HfZr3C2N2 (Pmm2)

HfZr3C2N2 was derived from HfTi3C2N2 (Pmm2; itself made from TiN by substitution) by replacing Ti by Zr.

We optimised the atoms and lattice with plane-wave PBEsol in VASP, keeping the symmetry. For comparison we relaxed it with the machine-learned potential PET-OMat-S.

Computing times, on virtual CPUs of a shared server
Method | k-points | One run
PBEsol (VASP) | 12×9×6 | 4.1 min on 1 CPU
PET-OMat-S | n/a | under 1 s on 1 CPU
One run is the wall time to compute the 8-atom cell from scratch, at fixed geometry with those k-points, plus any analysis of its bands, orbitals and charges, which differs between methods.

The density of states is a broadened average over interpolated bands, and can be 20% or more from the value at the Fermi level itself. The formation energy's elemental references include diamond-cubic C.

{"space_group": "Pmm2 (No. 25)", "abc_angstrom": [3.255, 4.587, 6.524], "angles": [90, 90, 90], "sites": [["C", "1b", 0, 0.5, 0.0075], ["C", "1c", 0.5, 0, 0.7468], ["N", "1b", 0, 0.5, 0.4919], ["N", "1c", 0.5, 0, 0.2535], ["Zr", "1a", 0, 0, 0.998], ["Zr", "1d", 0.5, 0.5, 0.7523], ["Zr", "1a", 0, 0, 0.5034], ["Hf", "1d", 0.5, 0.5, 0.2467]]}

Property | Method and value
Formation energy (eV/atom) | PBEsol gives −1.514, PET-OMat-S gives −1.430
Volume per atom (Å³) | PBEsol gives 12.17, PET-OMat-S gives 12.50
Bulk modulus (GPa) | PET-OMat-S gives 231
Density of states at E_F (states/eV per atom) | PBEsol gives 0.20

It has no band gap in PBEsol, and the states at the Fermi level are mainly Zr d.

At 0 K, PET-OMat-S finds no imaginary vibration in a supercell of 32 atoms.